Computed properties of Zr2SiAs (Pmn21)

Zr2SiAs was modelled from Zr2SiGe (Pmn21; itself made from LaSi by substitution) by replacing Ge by As.

GPAW relaxed the cell in PBEsol, with GPAW's PBE PAW data sets, plane waves to 550 eV, Gaussian smearing of 0.1 eV. A copy was also relaxed with the machine-learned potential PET-MAD-S 1.6 and PBE+rVV10L (VASP).

Computing times, on virtual CPUs of a shared server
Method | k-points | One run
PBEsol (GPAW) | 10×6×7 | 3.9 min on 4 CPUs
PBE+rVV10L (VASP) | 10×6×7 | not given
TPSS (VASP) | 10×6×7 | not given
PET-MAD-S 1.6 | n/a | under 1 s on 1 CPU
One run is the wall time to compute the 8-atom cell from scratch, at fixed geometry with those k-points, plus any analysis of its bands, orbitals and charges, which differs between methods.

The density of states is a broadened average over interpolated bands, and can be 20% or more from the value at the Fermi level itself.

Orthorhombic, Pmn21 (No. 31), with a = 3.983 Å, b = 6.854 Å, c = 5.236 Å
Si 2a (0, 0.203, 0.849)
As 2a (0, 0.705, 0.648)
Zr 2a (0, 0.069, 0.366), 2a (0, 0.572, 0.137)

Formation energy (eV/atom): PBEsol gives −0.955, PET-MAD-S 1.6 gives −0.952, PBE+rVV10L gives −0.891
Volume per atom (Å³): PBEsol gives 17.87, PET-MAD-S 1.6 gives 18.52, PBE+rVV10L gives 18.37
Bulk modulus (GPa): PET-MAD-S 1.6 gives 112
Density of states at E_F (states/eV per atom): PBEsol gives 0.44, PBE+rVV10L gives 0.46

It has no band gap in PBEsol, and the states at the Fermi level are mainly Zr d.

At 0 K, PET-MAD-S 1.6 finds no imaginary vibration in a supercell of 32 atoms.